Computed properties of NaCaYF6 (P3)

The starting structure is a calculated one, made by putting other elements into a structure from the Materials Project or the Crystallography Open Database and relaxing it with the learned potential PET-OMat.

How was it computed?
The geometry is from HSE06 (VASP, 520 eV cutoff) under symmetry constraints. Single-point runs followed with RPA@r2SCAN (VASP). Values from r2SCAN (VASP) follow a separate relaxation.

Computing times, on virtual CPUs of a shared AMD EPYC server
Method | k-points | One run
HSE06 (VASP) | 3×3×5 | 17 min on 16 CPUs
r2SCAN (VASP) | 5×5×7 | 4.9 min on 2 CPUs
r2SCAN+rVV10 (VASP) | 5×5×7 | 13 min on 1 CPU
MVS (VASP) | 5×5×7 | 8 min on 1 CPU
DD-r2SCANH (VASP) | 3×3×4 | 8.5 min on 12 CPUs
RPA@r2SCAN (VASP) | n/a | 69 min on 16 CPUs
HSE06+BSE (VASP) | 4×4×5 | 8.4 min on 16 CPUs
One run is the wall time to compute the 9-atom cell from scratch, at fixed geometry with those k-points, plus any analysis of its bands, orbitals and charges, which differs between methods. One run of DD-r2SCANH (VASP) leaves out the run for its permittivity. Semilocal runs correct the energies, forces and stresses of HSE06 (VASP) for a coarse k-mesh, and a single run's time leaves them out. The time of a method with +BSE in its name includes its semilocal bands and screening, but not the run whose gap it borrows. The RPA's time for a cell covers about twenty starts of its program, on the primitive cell and several k-meshes, which count as one run.

The RPA's numerical error is about 5 meV per atom in a crystal with a clear gap and 15 in one without, or at times three times that, so it doesn't resolve smaller differences. The HSE06 k-mesh is coarse, which can put its gap about 0.05 eV off.

Where are the atoms?
data_NaCaYF6
_symmetry_space_group_name_H-M 'P3'
_symmetry_Int_Tables_number 143
_cell_length_a 5.993
_cell_length_b 5.993
_cell_length_c 3.561
_cell_angle_alpha 90
_cell_angle_beta 90
_cell_angle_gamma 120
loop_
_atom_site_label
_atom_site_fract_x
_atom_site_fract_y
_atom_site_fract_z
F1 0.0696 0.3847 0.2625
F2 0.4006 0.3061 0.7685
Na1 0 0 0.9866
Ca1 0.3333 0.6667 0.7581
Y1 0.6667 0.3333 0.2713

What does the calculation predict?
Band gap (eV): HSE06 gives 9.81, r2SCAN gives 8.61
Formation energy (eV/atom): HSE06 gives −3.953, r2SCAN gives −4.123, RPA@r2SCAN gives −4.044
Volume per atom (Å³): HSE06 gives 12.31, r2SCAN gives 12.10
Harmonic-mean electron mass (m_e): r2SCAN gives 0.614

In HSE06 the gap is nearly direct. The hybrid DD-r2SCANH in the program VASP disagrees on the band gap, giving 12.83 eV. Excitons were added by the Bethe-Salpeter equation (HSE06+BSE, in VASP), on PBEsol bands moved rigidly to the gap of HSE06. In tests, such excitons' binding energies lay up to 35% above those of published calculations. The ions are held still. In a polar crystal their screening weakens the real binding, at times severalfold if it is well under 1 eV. The equation's k-mesh and limited bands can put its refractive index 5% off, or 10% near the absorption edge. HSE06's gap is often 1 to 3 eV too narrow in a wide-gap crystal, and about 1 eV in a thin film, which puts the excitons too low by as much, and an index up to 15% too high. In HSE06+BSE, the lowest direct exciton's binding energy is 1.36 eV, the lowest bright exciton's energy is 8.46 eV and the mean refractive index at 589 nm is 1.58. The binding energy counts from the smallest direct gap, and that exciton is bright.

What is known of its stability?
At 0 K, the machine-learned potential PET-MAD-S 1.6 finds no imaginary vibration in a supercell of 72 atoms.